Relaxed structures: NiSeS

Sheets with different numbers of (0001) layers were taken from layered NiSeS, stacked as in the bulk. Indices refer to the conventional cell of the ordered crystal (R-3m). Each sheet stands free in vacuum, and its atoms and in-plane lattice relaxed.

NiSeS (R-3m), relaxed in rVV10:
{"group": "R-3m", "cell": {"a": 3.566, "c": 29.219}, "sites": [["Ni", "6c", 0, 0, 0.089], ["S", "6c", 0, 0, 0.4603], ["Se", "6c", 0, 0, 0.289]]}

NiSeS (R-3m), relaxed in r2SCAN+rVV10:
{"group": "R-3m", "cell": {"a": 3.481, "c": 29.349}, "sites": [["Ni", "6c", 0, 0, 0.09], ["S", "6c", 0, 0, 0.4614], ["Se", "6c", 0, 0, 0.2869]]}

A sheet of NiSeS (R-3m), 1 layer, relaxed in r2SCAN+D3(BJ):
6
Lattice="3.4506 0 0 -1.7253 2.9883 0 0 0 20.1343" pbc="T T F"
Se 1.725 0.996 6.505
Ni 0 0 7.798
S 0 1.992 8.922
S 0 1.992 11.213
Ni 1.725 0.996 12.336
Se 0 0 13.629

A sheet of NiSeS (R-3m), 1 layer, relaxed in rVV10:
6
Lattice="3.5187 0 0 -1.7594 3.0473 0 0 0 20.1343" pbc="T T F"
Se 1.759 1.016 6.417
Ni 0 0 7.737
S 0 2.032 8.857
S 0 2.032 11.277
Ni 1.759 1.016 12.397
Se 0 0 13.717

A sheet of NiSeS (R-3m), 1 layer, relaxed in r2SCAN+rVV10:
6
Lattice="3.4497 0 0 -1.7249 2.9876 0 0 0 20.1343" pbc="T T F"
Se 1.725 0.996 6.487
Ni 0 0 7.78
S 0 1.992 8.902
S 0 1.992 11.232
Ni 1.725 0.996 12.355
Se 0 0 13.647

A sheet of NiSeS (R-3m), 2 layers, relaxed in r2SCAN+D3(BJ) (doubtful):
12
Lattice="3.4636 0 0 -1.7318 2.9995 0 0 0 29.8674" pbc="T T F"
Se 1.732 1 6.478
Ni 0 0 7.77
S 0 2 8.887
S 0 2 11.157
Ni 1.732 1 12.279
Se 0 0 13.559
Se 0 2 16.308
Ni 1.732 1 17.588
S 0 0 18.71
S 0 0 20.98
Ni 0 2 22.098
Se 1.732 1 23.389

A sheet of NiSeS (R-3m), 2 layers, relaxed in rVV10:
12
Lattice="3.5389 0 0 -1.7695 3.0648 0 0 0 29.8674" pbc="T T F"
Se 1.769 1.022 6.358
Ni 0 0 7.674
S 0 2.043 8.788
S 0 2.043 11.156
Ni 1.769 1.022 12.275
Se 0 0 13.585
Se 0 2.043 16.283
Ni 1.769 1.022 17.592
S 0 0 18.711
S 0 0 21.08
Ni 0 2.043 22.193
Se 1.769 1.022 23.51

A sheet of NiSeS (R-3m), 2 layers, relaxed in r2SCAN+rVV10:
12
Lattice="3.4626 0 0 -1.7313 2.9987 0 0 0 29.8674" pbc="T T F"
Se 1.731 1 6.411
Ni 0 0 7.701
S 0 1.999 8.819
S 0 1.999 11.125
Ni 1.731 1 12.248
Se 0 0 13.531
Se 0 1.999 16.337
Ni 1.731 1 17.62
S 0 0 18.742
S 0 0 21.048
Ni 0 1.999 22.166
Se 1.731 1 23.456
